Tetragonal Zr4VC4 from first principles

Zr4VC4 was built from Zr4NbC4 (I4/m) by replacing Nb by V.

Method
r2SCAN: meta-GGA DFT (our DFT code), gave the structure
PBEsol: plane-wave DFT (our DFT code), relaxed for itself
PBEsol+SOC: plane-wave DFT (VASP), at the r2SCAN geometry

Computing times, on virtual CPUs of a shared Intel Xeon server
Method | k-points | One run
r2SCAN (our DFT code) | 7×7×7 | 76 s on 2 CPUs
PBEsol (our DFT code) | 7×7×7 | 98 s on 1 CPU
PBEsol+SOC (VASP) | 7×7×7 | not given
r2SCAN (our DFT code, second run) | 7×7×7 | 73 s on 2 CPUs
PBEsol+DMFT (w2dynamics) | 8×8×8 | not given
One run is the wall time to compute the 9-atom cell from scratch, at fixed geometry with those k-points, plus any analysis of its bands, orbitals and charges, which differs between methods. DMFT's k-points and times are for primitive cells, which can have fewer atoms, and one run covers its bands and all the iterations of its loop.

r2SCAN tends to overstate a metal's moments. The formation energy's elemental references include diamond-cubic C. The density of states is a broadened average over interpolated bands, and can be 20% or more from the value at the Fermi level itself. Bulk Zr4VC4 was computed with parallel spins. At its relaxed geometry under PBEsol, one antiparallel start ends within 15 meV per magnetic atom, so the true order is left open. That test may not hold for r2SCAN, which finds much larger moments.

Structure
The crystal is tetragonal (I4/m). Its primitive cell in fractional coordinates:
a, b, c = 5.622, 5.622, 5.622 Å; α, β, γ = 100.13°, 100.13°, 130.41°
C 0.0928 0.7125 0.8053
C 0.9072 0.2875 0.1947
C 0.2875 0.0928 0.3803
C 0.7125 0.9072 0.6197
Zr 0.1932 0.3923 0.5855
Zr 0.8068 0.6077 0.4145
Zr 0.6077 0.1932 0.8009
Zr 0.3923 0.8068 0.1991
V 0 0 0

Properties
Property | r2SCAN | PBEsol | PBEsol+SOC
Formation energy (eV/atom) | −0.846 | −0.736 | n/a
Spin moment per atom (μB) | 0.12 | 0.08 | 0.08
Volume per atom (Å³) | 13.65 | 13.24 | n/a
Bulk modulus (GPa) | 184 | 196 | n/a
Density of states at E_F (states/eV per atom) | 0.40 | 0.48 | 0.48
Shear modulus (GPa) | 136 | 135 | n/a

It has no band gap in r2SCAN, and the states at the Fermi level are mainly Zr d and V d. Dynamical mean-field theory (PBEsol+DMFT in w2dynamics; U = 4.9 eV and J = 0.64 eV on V d) describes the paramagnet at 600 K. Such results depend on U and J. The paramagnet is a Fermi liquid. It has a mass enhancement of 1.3 and no large unscreened d moment.

Stability
At 0 K, PBEsol finds no imaginary vibration at the zone centre.